Computed properties of Li2CS3 (P63/mcm)

Li2CS3 was built from Li2CO3 (P63/mcm) by replacing O by S.

How was it computed?
Structure relaxed by PBE in the program VASP. Relaxed separately: the machine-learned potential MACE-MPA-0 and r2SCAN (VASP).

Computing times, on virtual CPUs of a shared server
Method | k-points | One run
PBE (VASP) | 7×7×5 | 1.8 min on 1 CPU
r2SCAN (VASP) | 7×7×5 | 2.4 min on 2 CPUs
MACE-MPA-0 | n/a | under 1 s on 1 CPU
One run is the wall time to compute the 12-atom cell from scratch, at fixed geometry with those k-points, plus any analysis of its bands, orbitals and charges, which differs between methods.

The formation energy's elemental references include diamond-cubic C and the S8 molecule.

Where are the atoms?
data_Li2CS3
_symmetry_space_group_name_H-M 'P63/mcm'
_symmetry_Int_Tables_number 193
_cell_length_a 5.825
_cell_length_b 5.825
_cell_length_c 6.631
_cell_angle_alpha 90
_cell_angle_beta 90
_cell_angle_gamma 120
loop_
_atom_site_label
_atom_site_fract_x
_atom_site_fract_y
_atom_site_fract_z
Li1 0.3333 0.6667 0
C1 0 0 0.25
S1 0 0.2961 0.25

Li has 6 S at 2.64 Å; C has 3 S at 1.72 Å.

What is known of its stability?
At 0 K, PBE finds no imaginary vibration at the zone centre.

What does the calculation predict?
Property | PBE | MACE-MPA-0 | r2SCAN
Formation energy (eV/atom) | −0.517 | −0.548 | −0.643
Volume per atom (Å³) | 16.24 | 15.97 | 15.96
Bulk modulus (GPa) | n/a | 40 | n/a
Highest TO phonon at Γ (cm⁻¹) | 856 | 840 | n/a

It has no band gap in PBE.